Relaxed structures: B5N4P

In B5N4P, a fraction x of the P atoms was replaced by As. Every composition used one cell of 20 atoms with 2 of these sites, and the atoms and the lattice relaxed.

B5N4P (I-4m2), relaxed in HSE06 (VASP):
{"group": "I-4m2", "cell": {"a": 2.676, "c": 19.047}, "sites": [["B", "2a", 0, 0, 0], ["B", "4e", 0, 0, 0.1835], ["B", "4e", 0, 0, 0.4078], ["N", "4f", 0, 0.5, 0.138], ["N", "4f", 0, 0.5, 0.5461], ["P", "2d", 0, 0.5, 0.75]]}

B5N4P (I-4m2), relaxed in SG4 (VASP):
{"group": "I-4m2", "cell": {"a": 2.671, "c": 19.06}, "sites": [["B", "2a", 0, 0, 0], ["B", "4e", 0, 0, 0.183], ["B", "4e", 0, 0, 0.4079], ["N", "4f", 0, 0.5, 0.1378], ["N", "4f", 0, 0.5, 0.5461], ["P", "2d", 0, 0.5, 0.75]]}

B10N8AsP (C222), relaxed in PBEsol (Quantum ESPRESSO):
{"group": "C222", "cell": {"a": 3.815, "b": 19.255, "c": 3.815}, "sites": [["As", "2a", 0, 0, 0], ["B", "4k", 0.25, 0.25, 0.7497], ["B", "8l", 0.2424, 0.4309, 0.7424], ["B", "8l", 0.2488, 0.1589, 0.2487], ["N", "4g", 0, 0.2045, 0], ["N", "4g", 0, 0.3864, 0], ["N", "4h", 0, 0.1136, 0.5], ["N", "4h", 0, 0.2957, 0.5], ["P", "2c", 0, 0.5, 0.5]]}

B10N8AsP (C222), relaxed in SG4 (VASP):
{"group": "C222", "cell": {"a": 3.799, "b": 19.232, "c": 3.799}, "sites": [["As", "2c", 0, 0.5, 0.5], ["B", "4k", 0.25, 0.25, 0.7503], ["B", "8l", 0.2425, 0.0694, 0.7575], ["B", "8l", 0.2488, 0.3409, 0.2512], ["N", "4g", 0, 0.2044, 0], ["N", "4g", 0, 0.3862, 0], ["N", "4h", 0, 0.1138, 0.5], ["N", "4h", 0, 0.2954, 0.5], ["P", "2a", 0, 0, 0]]}

B5N4As (I-4m2), relaxed in HSE06 (VASP):
{"group": "I-4m2", "cell": {"a": 2.713, "c": 19.322}, "sites": [["As", "2d", 0, 0.5, 0.75], ["B", "2a", 0, 0, 0], ["B", "4e", 0, 0, 0.1791], ["B", "4e", 0, 0, 0.4097], ["N", "4f", 0, 0.5, 0.1352], ["N", "4f", 0, 0.5, 0.5451]]}

B5N4As (I-4m2), relaxed in PBEsol (Quantum ESPRESSO):
{"group": "I-4m2", "cell": {"a": 2.713, "c": 19.441}, "sites": [["As", "2d", 0, 0.5, 0.75], ["B", "2a", 0, 0, 0], ["B", "4e", 0, 0, 0.1781], ["B", "4e", 0, 0, 0.4101], ["N", "4f", 0, 0.5, 0.1348], ["N", "4f", 0, 0.5, 0.545]]}

B5N4As (I-4m2), relaxed in SG4 (VASP):
{"group": "I-4m2", "cell": {"a": 2.702, "c": 19.411}, "sites": [["As", "2d", 0, 0.5, 0.75], ["B", "2a", 0, 0, 0], ["B", "4e", 0, 0, 0.1779], ["B", "4e", 0, 0, 0.4102], ["N", "4f", 0, 0.5, 0.1346], ["N", "4f", 0, 0.5, 0.5449]]}
